Relaxed structures: Hg5ZnS2Te4

A uniaxial stress strained Hg5ZnS2Te4 along [1-100]. Positive strain is tensile. Indices refer to the conventional cell of the ordered crystal (P3m1). The atoms and the rest of the lattice relaxed, so that the only stress is the imposed one.

Hg5ZnS2Te4 (P3m1), relaxed in r2SCAN (VASP):
{"group": "P3m1", "cell": {"a": 4.447, "c": 21.795}, "sites": [["Hg", "1a", 0, 0, 0.5111], ["Hg", "1b", "1/3", "2/3", 0.1492], ["Hg", "1b", "1/3", "2/3", 0.6615], ["Hg", "1c", "2/3", "1/3", 0.3309], ["Hg", "1c", "2/3", "1/3", 0.8431], ["S", "1a", 0, 0, 0.1158], ["S", "1a", 0, 0, 0.6277], ["Te", "1b", "1/3", "2/3", 0.2792], ["Te", "1b", "1/3", "2/3", 0.7911], ["Te", "1c", "2/3", "1/3", 0.4593], ["Te", "1c", "2/3", "1/3", 0.9717], ["Zn", "1a", 0, 0, 0.0093]]}

Hg5ZnS2Te4 (P3m1), -1% uniaxial strain along [1-100], relaxed in r2SCAN (VASP):
{"group": "Cm", "cell": {"a": 7.626, "b": 4.471, "c": 21.833, "beta": 90.51}, "sites": [["Hg", "2a", 0.001, 0, 0.4887], ["Hg", "2a", 0.1685, 0.5, 0.6689], ["Hg", "2a", 0.1695, 0.5, 0.1567], ["Hg", "2a", 0.331, 0, 0.3383], ["Hg", "2a", 0.332, 0, 0.8507], ["S", "2a", 0.4976, 0.5, 0.3723], ["S", "2a", 0.4985, 0.5, 0.8844], ["Te", "2a", 0.1658, 0.5, 0.5408], ["Te", "2a", 0.1669, 0.5, 0.0284], ["Te", "2a", 0.3336, 0, 0.721], ["Te", "2a", 0.3344, 0, 0.209], ["Zn", "2a", 0.0012, 0, 0.9907]]}

Hg5ZnS2Te4 (P3m1), -1% uniaxial strain along [1-100], relaxed in PBEsol (VASP):
{"group": "Cm", "cell": {"a": 7.558, "b": 4.431, "c": 21.653, "beta": 90.48}, "sites": [["Hg", "2a", 0.0014, 0, 0.4887], ["Hg", "2a", 0.1685, 0.5, 0.669], ["Hg", "2a", 0.169, 0.5, 0.1569], ["Hg", "2a", 0.3323, 0, 0.3387], ["Hg", "2a", 0.3327, 0, 0.8508], ["S", "2a", 0.4983, 0.5, 0.3722], ["S", "2a", 0.4987, 0.5, 0.8838], ["Te", "2a", 0.1657, 0.5, 0.0285], ["Te", "2a", 0.1661, 0.5, 0.5409], ["Te", "2a", 0.3336, 0, 0.721], ["Te", "2a", 0.3339, 0, 0.2091], ["Zn", "2a", 0.4999, 0.5, 0.9905]]}

Hg5ZnS2Te4 (P3m1), -1% uniaxial strain along [1-100], relaxed in SOGGA (VASP):
{"group": "Cm", "cell": {"a": 7.521, "b": 4.41, "c": 21.555, "beta": 90.49}, "sites": [["Hg", "2a", 0.0014, 0, 0.4885], ["Hg", "2a", 0.1688, 0.5, 0.669], ["Hg", "2a", 0.1694, 0.5, 0.1568], ["Hg", "2a", 0.3319, 0, 0.3389], ["Hg", "2a", 0.3324, 0, 0.8511], ["S", "2a", 0.498, 0.5, 0.372], ["S", "2a", 0.4983, 0.5, 0.8836], ["Te", "2a", 0.1655, 0.5, 0.0284], ["Te", "2a", 0.1662, 0.5, 0.5409], ["Te", "2a", 0.3338, 0, 0.7212], ["Te", "2a", 0.3344, 0, 0.2092], ["Zn", "2a", 0.4998, 0.5, 0.9905]]}

Hg5ZnS2Te4 (P3m1), +1% uniaxial strain along [1-100], relaxed in r2SCAN (VASP):
{"group": "Cm", "cell": {"a": 7.78, "b": 4.424, "c": 21.753, "beta": 90.45}, "sites": [["Hg", "2a", 0.0014, 0, 0.4891], ["Hg", "2a", 0.1648, 0.5, 0.3387], ["Hg", "2a", 0.1658, 0.5, 0.8508], ["Hg", "2a", 0.3353, 0, 0.6693], ["Hg", "2a", 0.3363, 0, 0.1571], ["S", "2a", 0.4981, 0.5, 0.3722], ["S", "2a", 0.4988, 0.5, 0.8841], ["Te", "2a", 0.1671, 0.5, 0.7206], ["Te", "2a", 0.1678, 0.5, 0.2087], ["Te", "2a", 0.3323, 0, 0.0281], ["Te", "2a", 0.3328, 0, 0.5405], ["Zn", "2a", 0.4996, 0.5, 0.9907]]}

Hg5ZnS2Te4 (P3m1), +1% uniaxial strain along [1-100], relaxed in PBEsol (VASP):
{"group": "Cm", "cell": {"a": 7.711, "b": 4.385, "c": 21.569, "beta": 90.44}, "sites": [["Hg", "2a", 0.0013, 0, 0.489], ["Hg", "2a", 0.1658, 0.5, 0.339], ["Hg", "2a", 0.1663, 0.5, 0.851], ["Hg", "2a", 0.3348, 0, 0.6693], ["Hg", "2a", 0.3353, 0, 0.1573], ["S", "2a", 0.4986, 0.5, 0.3719], ["S", "2a", 0.4989, 0.5, 0.8835], ["Te", "2a", 0.1667, 0.5, 0.7206], ["Te", "2a", 0.167, 0.5, 0.2088], ["Te", "2a", 0.3325, 0, 0.0282], ["Te", "2a", 0.3328, 0, 0.5406], ["Zn", "2a", 0, 0, 0.9907]]}

Hg5ZnS2Te4 (P3m1), +1% uniaxial strain along [1-100], relaxed in SOGGA (VASP):
{"group": "Cm", "cell": {"a": 7.673, "b": 4.363, "c": 21.471, "beta": 90.45}, "sites": [["Hg", "2a", 0.0012, 0, 0.4889], ["Hg", "2a", 0.1653, 0.5, 0.3392], ["Hg", "2a", 0.1663, 0.5, 0.8513], ["Hg", "2a", 0.3351, 0, 0.6693], ["Hg", "2a", 0.3358, 0, 0.1572], ["S", "2a", 0.4981, 0.5, 0.3718], ["S", "2a", 0.4988, 0.5, 0.8833], ["Te", "2a", 0.1669, 0.5, 0.7208], ["Te", "2a", 0.1674, 0.5, 0.2089], ["Te", "2a", 0.3324, 0, 0.0281], ["Te", "2a", 0.3327, 0, 0.5406], ["Zn", "2a", 0.5, 0.5, 0.9907]]}

Hg5ZnS2Te4 (P3m1), +2% uniaxial strain along [1-100], relaxed in r2SCAN (VASP):
{"group": "Cm", "cell": {"a": 7.857, "b": 4.405, "c": 21.704, "beta": 90.88}, "sites": [["Hg", "2a", 0.0021, 0, 0.4893], ["Hg", "2a", 0.1618, 0.5, 0.3388], ["Hg", "2a", 0.1638, 0.5, 0.8509], ["Hg", "2a", 0.3379, 0, 0.6695], ["Hg", "2a", 0.3397, 0, 0.1574], ["S", "2a", 0.496, 0.5, 0.3721], ["S", "2a", 0.4971, 0.5, 0.8838], ["Te", "2a", 0.1681, 0.5, 0.7205], ["Te", "2a", 0.1696, 0.5, 0.2086], ["Te", "2a", 0.332, 0, 0.028], ["Te", "2a", 0.3322, 0, 0.5404], ["Zn", "2a", 0.4998, 0.5, 0.9907]]}

Hg5ZnS2Te4 (P3m1), +2% uniaxial strain along [1-100], relaxed in PBEsol (VASP):
{"group": "Cm", "cell": {"a": 7.788, "b": 4.366, "c": 21.52, "beta": 90.87}, "sites": [["Hg", "2a", 0.0023, 0, 0.4892], ["Hg", "2a", 0.164, 0.5, 0.3392], ["Hg", "2a", 0.1652, 0.5, 0.8511], ["Hg", "2a", 0.3371, 0, 0.6695], ["Hg", "2a", 0.3381, 0, 0.1575], ["S", "2a", 0.4968, 0.5, 0.3718], ["S", "2a", 0.4974, 0.5, 0.8834], ["Te", "2a", 0.1674, 0.5, 0.7204], ["Te", "2a", 0.1683, 0.5, 0.2087], ["Te", "2a", 0.3315, 0, 0.0281], ["Te", "2a", 0.3324, 0, 0.5404], ["Zn", "2a", 0.4995, 0.5, 0.9908]]}

Hg5ZnS2Te4 (P3m1), +2% uniaxial strain along [1-100], relaxed in SOGGA (VASP):
{"group": "Cm", "cell": {"a": 7.749, "b": 4.344, "c": 21.421, "beta": 90.86}, "sites": [["Hg", "2a", 0.002, 0, 0.4891], ["Hg", "2a", 0.1636, 0.5, 0.3394], ["Hg", "2a", 0.1654, 0.5, 0.8514], ["Hg", "2a", 0.3374, 0, 0.6695], ["Hg", "2a", 0.3386, 0, 0.1574], ["S", "2a", 0.4964, 0.5, 0.3716], ["S", "2a", 0.4974, 0.5, 0.8831], ["Te", "2a", 0.1676, 0.5, 0.7206], ["Te", "2a", 0.1686, 0.5, 0.2087], ["Te", "2a", 0.3313, 0, 0.028], ["Te", "2a", 0.3321, 0, 0.5404], ["Zn", "2a", 0.4995, 0.5, 0.9907]]}

Hg5ZnS2Te4 (P3m1), +2% uniaxial strain along [1-100], other dimensions held, relaxed in r2SCAN (VASP):
{"group": "Cm", "cell": {"a": 7.857, "b": 4.447, "c": 21.794, "beta": 90.0}, "sites": [["Hg", "2a", 0.002, 0, 0.4894], ["Hg", "2a", 0.1656, 0.5, 0.3387], ["Hg", "2a", 0.1671, 0.5, 0.8507], ["Hg", "2a", 0.3362, 0, 0.6695], ["Hg", "2a", 0.3363, 0, 0.1575], ["S", "2a", 0.498, 0.5, 0.3723], ["S", "2a", 0.4993, 0.5, 0.884], ["Te", "2a", 0.1663, 0.5, 0.2085], ["Te", "2a", 0.1664, 0.5, 0.7202], ["Te", "2a", 0.3315, 0, 0.0282], ["Te", "2a", 0.3319, 0, 0.5403], ["Zn", "2a", 0.4996, 0.5, 0.9907]]}

Hg5ZnS2Te4 (P3m1), +2% uniaxial strain along [1-100], other dimensions held, relaxed in PBEsol (VASP):
{"group": "Cm", "cell": {"a": 7.787, "b": 4.408, "c": 21.612, "beta": 90.0}, "sites": [["Hg", "2a", 0.0019, 0, 0.4894], ["Hg", "2a", 0.1666, 0.5, 0.3391], ["Hg", "2a", 0.1677, 0.5, 0.8508], ["Hg", "2a", 0.3358, 0, 0.1577], ["Hg", "2a", 0.3359, 0, 0.6695], ["S", "2a", 0.4984, 0.5, 0.3721], ["S", "2a", 0.4993, 0.5, 0.8835], ["Te", "2a", 0.1659, 0.5, 0.2086], ["Te", "2a", 0.1661, 0.5, 0.7202], ["Te", "2a", 0.3311, 0, 0.0283], ["Te", "2a", 0.3319, 0, 0.5404], ["Zn", "2a", 0.4993, 0.5, 0.9906]]}

Hg5ZnS2Te4 (P3m1), +2% uniaxial strain along [1-100], other dimensions held, relaxed in SOGGA (VASP):
{"group": "Cm", "cell": {"a": 7.749, "b": 4.386, "c": 21.514, "beta": 90.0}, "sites": [["Hg", "2a", 0.0019, 0, 0.4893], ["Hg", "2a", 0.1665, 0.5, 0.3392], ["Hg", "2a", 0.1677, 0.5, 0.8511], ["Hg", "2a", 0.3359, 0, 0.1576], ["Hg", "2a", 0.3361, 0, 0.6695], ["S", "2a", 0.4982, 0.5, 0.3719], ["S", "2a", 0.4993, 0.5, 0.8832], ["Te", "2a", 0.1659, 0.5, 0.2086], ["Te", "2a", 0.1662, 0.5, 0.7203], ["Te", "2a", 0.3311, 0, 0.0282], ["Te", "2a", 0.3318, 0, 0.5404], ["Zn", "2a", 0.4994, 0.5, 0.9906]]}
